Crystal record: BaWSb2 (I4/mmm)

This crystal was derived from BaCrSb2 (I4/mmm; itself made from BaMnSb2 by substitution) by replacing Cr by W.

Our DFT code relaxed the cell in PBEsol, with our DFT code's soft PAW datasets, plane waves to 420 eV, Gaussian smearing of 0.1 eV. That geometry also served for r2SCAN (VASP). A copy was also relaxed with the machine-learned potential MACE-MPA-0.

Computing times, on virtual CPUs of a shared Intel Xeon (Granite Rapids) server
Method | k-points | One run
PBEsol (our DFT code) | 8×8×8 | 42 s on 1 CPU
r2SCAN (VASP) | 8×8×8 | not given
MACE-MPA-0 | n/a | under 1 s on 1 CPU
One run is the wall time to compute the 8-atom cell from scratch, at fixed geometry with those k-points, plus any analysis of its bands, orbitals and charges, which differs between methods.

A machine-learned potential finds that this structure, once disturbed, distorts and gains at least 32 meV per atom. The density of states is a broadened average over interpolated bands, and can be 20% or more from the value at the Fermi level itself.

The crystal is tetragonal (I4/mmm). Its primitive cell in extended XYZ format, in Å:
8
Lattice="0 0 -4.1712 0 -4.1712 0 -12.704 2.0856 -2.0856" pbc="T T T"
W -6.352 0 -2.086
W -6.352 -2.086 -4.171
Sb -8.167 0 -4.171
Sb -4.537 -2.086 -2.086
Sb 0 -2.086 0
Sb 0 0 -2.086
Ba -2.796 0 -4.171
Ba -9.908 -2.086 -2.086

At 0 K, MACE-MPA-0 finds it unstable, with imaginary vibration at the zone centre (down to 83i cm⁻¹).

Property | Method and value
Formation energy (eV/atom) | PBEsol gives −0.253, MACE-MPA-0 gives −0.121
Volume per atom (Å³) | PBEsol gives 27.63, MACE-MPA-0 gives 28.72
Density of states at E_F (states/eV per atom) | PBEsol gives 0.43, r2SCAN gives 0.35

It has no band gap in PBEsol, and the states at the Fermi level are mainly W d. With 11×11×11 k-points in place of 8×8×8, PBEsol gives a density of states at E_F of 0.47 states/eV per atom.